Relaxed structures: Sc2PdCu2

In Sc2PdCu2, one Sc atom in 12 was replaced by Nb or Er. All runs used one cell of 30 atoms, in which the atoms and the lattice relaxed.

Sc2PdCu2 (P4/mbm), relaxed in r2SCAN:
{"group": "P4/mbm", "cell": {"a": 6.909, "c": 3.462}, "sites": [["Cu", "4h", 0.1224, 0.3776, 0.5], ["Pd", "2b", 0, 0, 0.5], ["Sc", "4g", 0.1785, 0.6785, 0]]}

Sc2PdCu2 (P4/mbm), relaxed in PBEsol:
{"group": "P4/mbm", "cell": {"a": 6.86, "c": 3.425}, "sites": [["Cu", "4h", 0.123, 0.377, 0.5], ["Pd", "2b", 0, 0, 0.5], ["Sc", "4g", 0.178, 0.678, 0]]}

Sc2PdCu2 (P4/mbm), relaxed in HSE06:
{"group": "P4/mbm", "cell": {"a": 6.967, "c": 3.479}, "sites": [["Cu", "4h", 0.1217, 0.3783, 0.5], ["Pd", "2b", 0, 0, 0.5], ["Sc", "4g", 0.1805, 0.6805, 0]]}

Sc2PdCu2 (P4/mbm), relaxed in HSE12s:
{"group": "P4/mbm", "cell": {"a": 6.972, "c": 3.501}, "sites": [["Cu", "4h", 0.1219, 0.3781, 0.5], ["Pd", "2b", 0, 0, 0.5], ["Sc", "4g", 0.1804, 0.6804, 0]]}

Nb substituting for Sc in Sc2PdCu2 (P4/mbm), 1 in 12, relaxed in r2SCAN:
{"group": "Amm2", "cell": {"a": 10.279, "b": 9.819, "c": 9.717}, "sites": [["Cu", "2b", 0.5, 0, 0.1222], ["Cu", "2b", 0.5, 0, 0.8764], ["Cu", "4c", 0.1585, 0, 0.8739], ["Cu", "4c", 0.1688, 0, 0.122], ["Cu", "4e", 0.5, 0.1224, 0.5031], ["Cu", "8f", 0.1616, 0.1222, 0.5025], ["Nb", "2a", 0, 0, 0.6723], ["Pd", "4e", 0.5, 0.2491, 0.2508], ["Pd", "8f", 0.1641, 0.2488, 0.7505], ["Sc", "2a", 0, 0, 0.3226], ["Sc", "4c", 0.3296, 0, 0.6789], ["Sc", "4c", 0.3319, 0, 0.3245], ["Sc", "4d", 0, 0.1776, 0.0012], ["Sc", "8f", 0.3308, 0.179, 0.9964]]}

Nb substituting for Sc in Sc2PdCu2 (P4/mbm), 1 in 12, relaxed in PBEsol:
{"group": "Amm2", "cell": {"a": 10.18, "b": 9.743, "c": 9.649}, "sites": [["Cu", "2b", 0.5, 0, 0.1226], ["Cu", "2b", 0.5, 0, 0.8758], ["Cu", "4c", 0.1595, 0, 0.8742], ["Cu", "4c", 0.1691, 0, 0.1229], ["Cu", "4e", 0.5, 0.1229, 0.5028], ["Cu", "8f", 0.1617, 0.1226, 0.5018], ["Nb", "2a", 0, 0, 0.6731], ["Pd", "4e", 0.5, 0.2491, 0.2506], ["Pd", "8f", 0.163, 0.2483, 0.7504], ["Sc", "2a", 0, 0, 0.3226], ["Sc", "4c", 0.3297, 0, 0.6783], ["Sc", "4c", 0.3325, 0, 0.3247], ["Sc", "4d", 0, 0.1769, 0.0015], ["Sc", "8f", 0.3311, 0.1788, 0.9967]]}

Nb substituting for Sc in Sc2PdCu2 (P4/mbm), 1 in 12, relaxed in HSE06:
{"group": "Amm2", "cell": {"a": 10.307, "b": 9.934, "c": 9.762}, "sites": [["Cu", "2b", 0.5, 0, 0.121], ["Cu", "2b", 0.5, 0, 0.8762], ["Cu", "4c", 0.1552, 0, 0.8745], ["Cu", "4c", 0.1688, 0, 0.1219], ["Cu", "4e", 0.5, 0.1217, 0.5053], ["Cu", "8f", 0.1618, 0.1215, 0.502], ["Nb", "2a", 0, 0, 0.6703], ["Pd", "4e", 0.5, 0.2482, 0.2523], ["Pd", "8f", 0.1658, 0.2482, 0.7503], ["Sc", "2a", 0, 0, 0.3234], ["Sc", "4c", 0.3271, 0, 0.681], ["Sc", "4c", 0.3321, 0, 0.3241], ["Sc", "4d", 0, 0.1811, 0.0022], ["Sc", "8f", 0.3294, 0.1814, 0.9943]]}

Nb substituting for Sc in Sc2PdCu2 (P4/mbm), 1 in 12, relaxed in HSE12s:
{"group": "Amm2", "cell": {"a": 10.412, "b": 9.914, "c": 9.759}, "sites": [["Cu", "2b", 0.5, 0, 0.1209], ["Cu", "2b", 0.5, 0, 0.8755], ["Cu", "4c", 0.1553, 0, 0.8747], ["Cu", "4c", 0.1678, 0, 0.1224], ["Cu", "4e", 0.5, 0.1219, 0.5058], ["Cu", "8f", 0.1627, 0.1217, 0.5022], ["Nb", "2a", 0, 0, 0.6704], ["Pd", "4e", 0.5, 0.2478, 0.2525], ["Pd", "8f", 0.1655, 0.2481, 0.7507], ["Sc", "2a", 0, 0, 0.3244], ["Sc", "4c", 0.327, 0, 0.6813], ["Sc", "4c", 0.3327, 0, 0.3234], ["Sc", "4d", 0, 0.1818, 0.0006], ["Sc", "8f", 0.3303, 0.181, 0.994]]}
